Tetragonal Ti4NbW3Cu4 from first principles

Ti4NbW3Cu4 was modelled from TiWCu (P4/nmm) by replacing 25% of the W by Nb in an ordered pattern.

How was it computed?
Structure relaxed by r2SCAN in a DFT program. Relaxed separately: the machine-learned potential PET-OMat-S.

Computing times, on virtual CPUs of a shared AMD EPYC server
Method | k-points | One run
r2SCAN | 7×7×7 | 1.8 min on 1 CPU
PET-OMat-S | n/a | under 1 s on 1 CPU
One run is the wall time to compute the 12-atom cell from scratch, at fixed geometry with those k-points, plus any analysis of its bands, orbitals and charges, which differs between methods.

The density of states is a broadened average over interpolated bands, and can be 20% or more from the value at the Fermi level itself.

Where are the atoms?
The crystal is tetragonal (I4mm). Its primitive cell in extended XYZ format, in Å:
12
Lattice="-3.1656 3.1656 0 -3.1656 -3.1656 0 3.1656 0 8.8486" pbc="T T T"
Ti -4.748 0 2.043
Ti -1.583 0 2.055
Ti 0 1.583 6.821
Ti 0 -1.583 6.821
Cu 1.583 0 8.233
Cu -1.583 0 8.22
Cu -3.166 -1.583 0.639
Cu -3.166 1.583 0.639
Nb 1.583 0 5.186
W -1.583 0 5.164
W -3.166 -1.583 3.636
W -3.166 1.583 3.636

What does the calculation predict?
Property | Method and value
Formation energy (eV/atom) | r2SCAN gives −0.114, PET-OMat-S gives −0.115
Volume per atom (Å³) | r2SCAN gives 14.78, PET-OMat-S gives 15.02
Bulk modulus (GPa) | r2SCAN gives 181, PET-OMat-S gives 165
Density of states within 0.4 eV of E_F (states/eV per atom) | r2SCAN gives 0.63
Shear modulus (GPa) | r2SCAN gives 68, PET-OMat-S gives 68
Debye temperature from elasticity (K) | r2SCAN gives 352, PET-OMat-S gives 352

It has no band gap in r2SCAN.

What is known of its stability?
At 0 K, PBEsol in a DFT program finds no imaginary vibration at the zone centre. Its r2SCAN energy of mixing from TiWCu and TiNbCu in the P4/nmm structure is +4 meV/atom.